Relaxed structures: MoSSe

In a sheet of MoSSe, every Mo atom was replaced by V, W or Re. Each began in the structure of MoSSe, and the atoms and the in-plane lattice relaxed within its symmetry.

A sheet of VSSe, spin-polarized, relaxed in PBE (VASP):
3
Lattice="3.2588 0 0 -1.6294 2.8222 0 0 0 16.1409" pbc="T T F"
Se 1.629 0.941 6.517
V 0 0 8.18
S 1.629 0.941 9.601

A sheet of ReSSe, unstable to distortion according to a learned potential, relaxed in PBE (VASP):
3
Lattice="3.1453 0 0 -1.5727 2.724 0 0 0 16.2062" pbc="T T F"
Se 1.573 0.908 6.373
Re 0 0 8.252
S 1.573 0.908 9.771

A sheet of VSSe, held on the lattice of MoSSe, spin-polarized, relaxed in PBE (VASP):
3
Lattice="3.2515 0 0 -1.6258 2.8159 0 0 0 16.2372" pbc="T T F"
Se 1.626 0.939 6.566
V 0 0 8.23
S 1.626 0.939 9.653
